Relaxed structures: Ge2ZrTiO6

Hydrostatic pressure was applied to Ge2ZrTiO6. The atoms and the lattice relaxed at each pressure.

Ge2ZrTiO6 (Pmm2), at 3 GPa, relaxed in PBEsol (GPAW):
{"group": "Pmm2", "cell": {"a": 3.833, "b": 7.61, "c": 4.32}, "sites": [["Ge", "2g", 0, 0.2574, 0.8113], ["O", "1a", 0, 0, 0.5501], ["O", "1b", 0, 0.5, 0.545], ["O", "1c", 0.5, 0, 0.9687], ["O", "1d", 0.5, 0.5, 0.0169], ["O", "2h", 0.5, 0.2599, 0.5492], ["Ti", "1d", 0.5, 0.5, 0.4137], ["Zr", "1c", 0.5, 0, 0.4043]]}

Ge2ZrTiO6 (Pmm2), at 6 GPa, relaxed in PBEsol (GPAW):
{"group": "Pmm2", "cell": {"a": 3.809, "b": 7.567, "c": 4.262}, "sites": [["Ge", "2g", 0, 0.2572, 0.8168], ["O", "1a", 0, 0, 0.5514], ["O", "1b", 0, 0.5, 0.5451], ["O", "1c", 0.5, 0, 0.9623], ["O", "1d", 0.5, 0.5, 0.0107], ["O", "2h", 0.5, 0.2599, 0.5498], ["Ti", "1d", 0.5, 0.5, 0.4135], ["Zr", "1c", 0.5, 0, 0.4033]]}

Ge2ZrTiO6 (Pmm2), at 12 GPa, relaxed in PBEsol (GPAW):
{"group": "Pmm2", "cell": {"a": 3.76, "b": 7.472, "c": 4.192}, "sites": [["Ge", "2g", 0, 0.2564, 0.8254], ["O", "1a", 0, 0, 0.5539], ["O", "1b", 0, 0.5, 0.5459], ["O", "1c", 0.5, 0, 0.9527], ["O", "1d", 0.5, 0.5, 0.002], ["O", "2h", 0.5, 0.2596, 0.5517], ["Ti", "1d", 0.5, 0.5, 0.412], ["Zr", "1c", 0.5, 0, 0.3989]]}
